Relaxed structures: HfZr2N3

In HfZr2N3, every Zr atom was replaced by Ti or V. Each began in the structure of HfZr2N3, and the atoms and the lattice relaxed within its symmetry.

HfV2N3 (P-3m1), relaxed in PBEsol:
{"group": "P-3m1", "cell": {"a": 3.014, "c": 7.204}, "sites": [["Hf", "1b", 0, 0, 0.5], ["N", "1a", 0, 0, 0], ["N", "2d", "1/3", "2/3", 0.6854], ["V", "2d", "1/3", "2/3", 0.1551]]}

HfV2N3 (P-3m1), relaxed in r2SCAN:
{"group": "P-3m1", "cell": {"a": 3.049, "c": 7.203}, "sites": [["Hf", "1b", 0, 0, 0.5], ["N", "1a", 0, 0, 0], ["N", "2d", "1/3", "2/3", 0.6819], ["V", "2d", "1/3", "2/3", 0.1511]]}

HfTi2N3 (P-3m1), held on the lattice of HfZr2N3, relaxed in PBEsol:
{"group": "P-3m1", "cell": {"a": 3.205, "c": 7.868}, "sites": [["Hf", "1b", 0, 0, 0.5], ["N", "1a", 0, 0, 0], ["N", "2d", "1/3", "2/3", 0.6702], ["Ti", "2d", "1/3", "2/3", 0.1545]]}

HfTi2N3 (P-3m1), held on the lattice of HfZr2N3, relaxed in r2SCAN:
{"group": "P-3m1", "cell": {"a": 3.226, "c": 7.926}, "sites": [["Hf", "1b", 0, 0, 0.5], ["N", "1a", 0, 0, 0], ["N", "2d", "1/3", "2/3", 0.6656], ["Ti", "2d", "1/3", "2/3", 0.1506]]}
